Relaxed structures: HfSnSe4

In HfSnSe4, one Se atom in 16 (next to 3 Hf) was replaced by Cl, Te or I. All runs used one cell of 24 atoms, in which the atoms and the lattice relaxed.

Cl substituting for Se (next to 3 Hf) in HfSnSe4 (P-3m1), 1 in 16, spin-polarized, relaxed in r2SCAN+D3(BJ) (VASP):
{"group": "P3m1", "cell": {"a": 7.541, "c": 12.416}, "sites": [["Cl", "1a", 0, 0, 0.1163], ["Hf", "1b", "1/3", "2/3", 0.0004], ["Hf", "3d", 0.343, 0.1715, 0.9978], ["Se", "1a", 0, 0, 0.6295], ["Se", "1c", "2/3", "1/3", 0.3731], ["Se", "1c", "2/3", "1/3", 0.8719], ["Se", "3d", 0.001, 0.5005, 0.629], ["Se", "3d", 0.1651, 0.3303, 0.8773], ["Se", "3d", 0.1661, 0.3321, 0.3724], ["Se", "3d", 0.5011, 0.0023, 0.1252], ["Sn", "1b", "1/3", "2/3", 0.5], ["Sn", "3d", 0.3333, 0.1666, 0.5012]]}

Te substituting for Se (next to 3 Hf) in HfSnSe4 (P-3m1), 1 in 16, relaxed in r2SCAN+D3(BJ) (VASP):
{"group": "P3m1", "cell": {"a": 7.603, "c": 12.539}, "sites": [["Hf", "1b", "1/3", "2/3", 0.9969], ["Hf", "3d", 0.3373, 0.1686, 0.9953], ["Se", "1a", 0, 0, 0.627], ["Se", "1c", "2/3", "1/3", 0.3746], ["Se", "1c", "2/3", "1/3", 0.8733], ["Se", "3d", 0.0007, 0.5003, 0.1182], ["Se", "3d", 0.1659, 0.3317, 0.875], ["Se", "3d", 0.1684, 0.3367, 0.3762], ["Se", "3d", 0.5011, 0.0022, 0.6284], ["Sn", "1b", "1/3", "2/3", 0.5045], ["Sn", "3d", 0.3336, 0.1668, 0.5012], ["Te", "1a", 0, 0, 0.141]]}

Te substituting for Se (next to 3 Hf) in HfSnSe4 (P-3m1), 1 in 16, relaxed in PBE+D3(BJ) (GPAW):
{"group": "P3m1", "cell": {"a": 7.58, "c": 12.205}, "sites": [["Hf", "1b", "1/3", "2/3", 0.9976], ["Hf", "3d", 0.3371, 0.1685, 0.9959], ["Se", "1a", 0, 0, 0.6311], ["Se", "1c", "2/3", "1/3", 0.3682], ["Se", "1c", "2/3", "1/3", 0.869], ["Se", "3d", 0.0014, 0.5007, 0.1245], ["Se", "3d", 0.1657, 0.3313, 0.8698], ["Se", "3d", 0.1693, 0.3386, 0.3704], ["Se", "3d", 0.502, 0.0039, 0.6332], ["Sn", "1b", "1/3", "2/3", 0.5056], ["Sn", "3d", 0.3336, 0.1668, 0.5], ["Te", "1a", 0, 0, 0.1474]]}

I substituting for Se (next to 3 Hf) in HfSnSe4 (P-3m1), 1 in 16, spin-polarized, relaxed in r2SCAN+D3(BJ) (VASP):
{"group": "P3m1", "cell": {"a": 7.586, "c": 12.589}, "sites": [["Hf", "1b", "1/3", "2/3", 0.9952], ["Hf", "3d", 0.3468, 0.1734, 0.9913], ["I", "1a", 0, 0, 0.1414], ["Se", "1a", 0, 0, 0.6292], ["Se", "1c", "2/3", "1/3", 0.3768], ["Se", "1c", "2/3", "1/3", 0.8658], ["Se", "3d", 0.0002, 0.5001, 0.6301], ["Se", "3d", 0.165, 0.3299, 0.8751], ["Se", "3d", 0.1683, 0.3366, 0.3781], ["Se", "3d", 0.5011, 0.0022, 0.1172], ["Sn", "1b", "1/3", "2/3", 0.5057], ["Sn", "3d", 0.3336, 0.1668, 0.5035]]}

I substituting for Se (next to 3 Hf) in HfSnSe4 (P-3m1), 1 in 16, spin-polarized, relaxed in PBE+D3(BJ) (GPAW):
{"group": "P3m1", "cell": {"a": 7.56, "c": 12.298}, "sites": [["Hf", "1b", "1/3", "2/3", 0.9957], ["Hf", "3d", 0.3467, 0.1733, 0.9915], ["I", "1a", 0, 0, 0.1454], ["Se", "1a", 0, 0, 0.6333], ["Se", "1c", "2/3", "1/3", 0.3713], ["Se", "1c", "2/3", "1/3", 0.8607], ["Se", "3d", 0.1651, 0.3302, 0.87], ["Se", "3d", 0.169, 0.3379, 0.3732], ["Se", "3d", 0.5006, 0.0011, 0.6348], ["Se", "3d", 0.5011, 0.0022, 0.1231], ["Sn", "1b", "1/3", "2/3", 0.5069], ["Sn", "3d", 0.3337, 0.1668, 0.5029]]}
